Relaxed structures: CaPbTi2O5S

Hydrostatic pressure was applied to CaPbTi2O5S. The atoms and the lattice relaxed at each pressure.

CaPbTi2O5S (Amm2), at 2.5 GPa, relaxed in PBE:
{"group": "Amm2", "cell": {"a": 3.615, "b": 8.589, "c": 9.475}, "sites": [["Ca", "2a", 0, 0, 0.9192], ["O", "2b", 0.5, 0, 0.2736], ["O", "4d", 0, 0.2335, 0.2717], ["O", "4e", 0.5, 0.1681, 0.02], ["Pb", "2a", 0, 0, 0.4445], ["S", "2b", 0.5, 0, 0.6894], ["Ti", "4e", 0.5, 0.2107, 0.1999]]}

CaPbTi2O5S (Amm2), at 5 GPa, relaxed in PBE:
{"group": "Amm2", "cell": {"a": 3.601, "b": 8.519, "c": 9.346}, "sites": [["Ca", "2a", 0, 0, 0.9205], ["O", "2b", 0.5, 0, 0.2732], ["O", "4d", 0, 0.2345, 0.2723], ["O", "4e", 0.5, 0.17, 0.0175], ["Pb", "2a", 0, 0, 0.4463], ["S", "2b", 0.5, 0, 0.6901], ["Ti", "4e", 0.5, 0.2118, 0.2001]]}

CaPbTi2O5S (Amm2), at 10 GPa, relaxed in PBE:
{"group": "Amm2", "cell": {"a": 3.587, "b": 8.409, "c": 9.085}, "sites": [["Ca", "2a", 0, 0, 0.924], ["O", "2b", 0.5, 0, 0.2725], ["O", "4d", 0, 0.2356, 0.2726], ["O", "4e", 0.5, 0.1741, 0.0123], ["Pb", "2a", 0, 0, 0.4494], ["S", "2b", 0.5, 0, 0.6925], ["Ti", "4e", 0.5, 0.2137, 0.2008]]}
